Relaxed structures: In6SbBi5

Biaxial strain was applied to In6SbBi5 in the (001) plane. Positive strain is tensile. Indices refer to the conventional cell of the ordered crystal (Pmm2). On the tetragonal axes of the simpler crystal in which Sb and Bi aren't told apart, (001) is of the type {001}. The atoms and the rest of the lattice relaxed, so that the only stress is the imposed one.

In6SbBi5 (Pmm2), -1% biaxial strain in the (001) plane, relaxed in PBE (VASP):
{"group": "Pmm2", "cell": {"a": 4.928, "b": 14.778, "c": 5.062}, "sites": [["Bi", "1b", 0, 0.5, 0.6154], ["Bi", "2g", 0, 0.1649, 0.6174], ["Bi", "2h", 0.5, 0.3323, 0.3865], ["In", "1a", 0, 0, 0.0056], ["In", "1d", 0.5, 0.5, 0.002], ["In", "2g", 0, 0.3326, 0.9998], ["In", "2h", 0.5, 0.1654, 0.0014], ["Sb", "1c", 0.5, 0, 0.3668]]}

In6SbBi5 (Pmm2), +1% biaxial strain in the (001) plane, relaxed in PBE (VASP):
{"group": "Pmm2", "cell": {"a": 5.027, "b": 15.076, "c": 4.921}, "sites": [["Bi", "1b", 0, 0.5, 0.6102], ["Bi", "2g", 0, 0.1652, 0.6127], ["Bi", "2h", 0.5, 0.3323, 0.3916], ["In", "1a", 0, 0, 0.0052], ["In", "1d", 0.5, 0.5, 0.002], ["In", "2g", 0, 0.3326, 0.0001], ["In", "2h", 0.5, 0.165, 0.0014], ["Sb", "1c", 0.5, 0, 0.3711]]}

In6SbBi5 (Pmm2), +2% biaxial strain in the (001) plane, relaxed in PBE (VASP):
{"group": "Pmm2", "cell": {"a": 5.077, "b": 15.226, "c": 4.864}, "sites": [["Bi", "1b", 0, 0.5, 0.6084], ["Bi", "2g", 0, 0.1652, 0.6114], ["Bi", "2h", 0.5, 0.3322, 0.393], ["In", "1a", 0, 0, 0.0054], ["In", "1d", 0.5, 0.5, 0.002], ["In", "2g", 0, 0.3326, 0], ["In", "2h", 0.5, 0.1647, 0.0014], ["Sb", "1c", 0.5, 0, 0.3726]]}

In6SbBi5 (Pmm2), +2% biaxial strain in the (001) plane, other dimensions held, relaxed in PBE (VASP):
{"group": "Pmm2", "cell": {"a": 5.077, "b": 15.226, "c": 4.986}, "sites": [["Bi", "1b", 0, 0.5, 0.6168], ["Bi", "2g", 0, 0.1655, 0.6196], ["Bi", "2h", 0.5, 0.3323, 0.3852], ["In", "1a", 0, 0, 0.0044], ["In", "1d", 0.5, 0.5, 0.0018], ["In", "2g", 0, 0.3326, 0.0004], ["In", "2h", 0.5, 0.165, 0.0015], ["Sb", "1c", 0.5, 0, 0.3635]]}
